Crystal record: CdVO2S (P4/mmm)

CdVO2S was modelled from CdTiO2S (P4/mmm; itself made from CdTiO3 by substitution) by replacing Ti by V.

The geometry is from PBE (VASP, 520 eV cutoff) under symmetry constraints. Single-point runs followed with r2SCAN (VASP). Values from the machine-learned potential MACE-MPA-0 follow a separate relaxation.

Computing times, on virtual CPUs of a shared server
Method | k-points | One run
PBE (VASP) | 10×10×7 | 3.3 min on 1 CPU
r2SCAN (VASP) | 10×10×7 | 4.1 min on 2 CPUs
MACE-MPA-0 | n/a | under 1 s on 1 CPU
One run is the wall time to compute the 5-atom cell from scratch, at fixed geometry with those k-points, plus any analysis of its bands, orbitals and charges, which differs between methods.

A machine-learned potential finds that this structure, once disturbed, distorts and gains at least 85 meV per atom. The formation energy's elemental references include the S8 molecule. Bulk CdVO2S was computed with parallel spins. At its relaxed geometry under PBE, the lower of two antiparallel starts ends within 15 meV per magnetic atom, so the true order is left open.

The crystal is tetragonal (P4/mmm). Its primitive cell in JSON:
{"lattice_angstrom": [[3.7294, 0.0, 0.0], [0.0, 3.7294, 0.0], [0.0, 0.0, 5.152]], "species": ["O", "O", "S", "V", "Cd"], "fractional": [[0.0, 0.5, 0.5], [0.5, 0.0, 0.5], [0.5, 0.5, 0.0], [0.5, 0.5, 0.5], [0.0, 0.0, 0.0]]}

Formation energy (eV/atom): PBE gives −1.376
Spin moment per atom (μB): PBE gives 0.17, r2SCAN gives 0.18
Volume per atom (Å³): PBE gives 14.33, MACE-MPA-0 gives 15.60
Bulk modulus (GPa): MACE-MPA-0 gives 106

It has no band gap in PBE, and the states at the Fermi level are mainly V d. Local-orbital LDA in the program SIESTA disagrees on the spin moment per atom, giving 0.00 μB.

At 0 K, MACE-MPA-0 finds it unstable, with imaginary vibration at the zone centre (down to 191i cm⁻¹).